ZrNbSn2S4Se4 (P3m1)

ZrNbSn2S4Se4 was derived from HfSnS2Se2 (P3m1; itself made from SnS2 by substitution) by making a 1 + 1 superlattice of Hf and Zr (0001) planes (on the ordered crystal's own axes), then replacing Hf by Nb.

Structure relaxed by rev-vdW-DF2 in the program VASP. Also run on that structure: LAK (VASP).

Computing times, on virtual CPUs of a shared server
Method | k-points | One run
rev-vdW-DF2 (VASP) | 9×9×1 | 1.8 min on 8 CPUs
LAK (VASP) | 9×9×1 | 20 min on 2 CPUs
One run is the wall time to compute the 12-atom cell from scratch, at fixed geometry with those k-points, plus any analysis of its bands, orbitals and charges, which differs between methods.

The density of states is a broadened average over interpolated bands, and can be 20% or more from the value at the Fermi level itself. The formation energy's elemental references include the S8 molecule.

The crystal is trigonal (P3m1). Its primitive cell in extended XYZ format, in Å:
12
Lattice="1.8416 3.1898 0 -3.6833 0 0 0 0 24.228" pbc="T T T"
S 0 2.127 9.135
S 0 2.127 21.285
S 0 0 12.031
S 0 0 24.087
Se -1.842 1.063 2.848
Se -1.842 1.063 15.086
Se 0 0 6.159
Se 0 0 18.397
Sn 0 2.127 4.502
Sn 0 2.127 16.74
Zr -1.842 1.063 10.582
Nb -1.842 1.063 22.687

Property | rev-vdW-DF2 | LAK
Formation energy (eV/atom) | −0.824 | n/a
Volume per atom (Å³) | 23.72 | n/a
Density of states within 0.4 eV of E_F (states/eV per atom) | 0.31 | 0.24

It has no band gap in rev-vdW-DF2, and the states at the Fermi level are mainly Nb d.